Crystal record: BaAuBiS3 (P21/m)

This crystal was derived from BaAgBiS3 (P21/m) by replacing Ag by Au.

r2SCAN: meta-GGA DFT (VASP), gave the structure
PBEsol: plane-wave DFT (VASP), relaxed for itself
MACE-MPA-0: machine-learned potential, relaxed for itself

Computing times, on virtual CPUs of a shared Intel Xeon server
Method | k-points | One run
r2SCAN (VASP) | 3×6×3 | not given
r2SCAN (GPAW) | 3×6×3 | 9.6 min on 8 CPUs
PBEsol (VASP) | 3×6×3 | not given
SCAN (VASP) | 3×6×3 | not given
MVS (VASP) | 3×6×3 | not given
HSE06 (VASP) | 2×3×2 | not given
MACE-MPA-0 | n/a | under 1 s on 1 CPU
One run is the wall time to compute the 12-atom cell from scratch, at fixed geometry with those k-points, plus any analysis of its bands, orbitals and charges, which differs between methods.

An atom moved by 1.0 Å as the cell relaxed, so its bonds may not be those that it was built with. The cell's proportions changed by 37% as it relaxed. The formation energy's elemental references include the S8 molecule.

data_BaAuBiS3
_symmetry_space_group_name_H-M 'P21/m'
_symmetry_Int_Tables_number 11
_cell_length_a 8.407
_cell_length_b 3.959
_cell_length_c 9.783
_cell_angle_alpha 90
_cell_angle_beta 110.12
_cell_angle_gamma 90
loop_
_atom_site_label
_atom_site_fract_x
_atom_site_fract_y
_atom_site_fract_z
S1 0.3217 0.75 0.3936
S2 0.1616 0.25 0.6327
S3 0.7186 0.25 0.008
Au1 0.1071 0.25 0.9969
Ba1 0.5242 0.25 0.2516
Bi1 0.086 0.25 0.3514

Bi has 5 S at 2.60 to 2.91 Å.

Method | Formation energy (eV/atom) | Volume per atom (Å³) | Bulk modulus (GPa)
r2SCAN | −0.993 | 25.48 | n/a
PBEsol | −0.880 | 24.30 | n/a
MACE-MPA-0 | −0.838 | 26.32 | 45

It has no band gap in r2SCAN.

At 0 K, MACE-MPA-0 finds no imaginary vibration in a supercell of 24 atoms.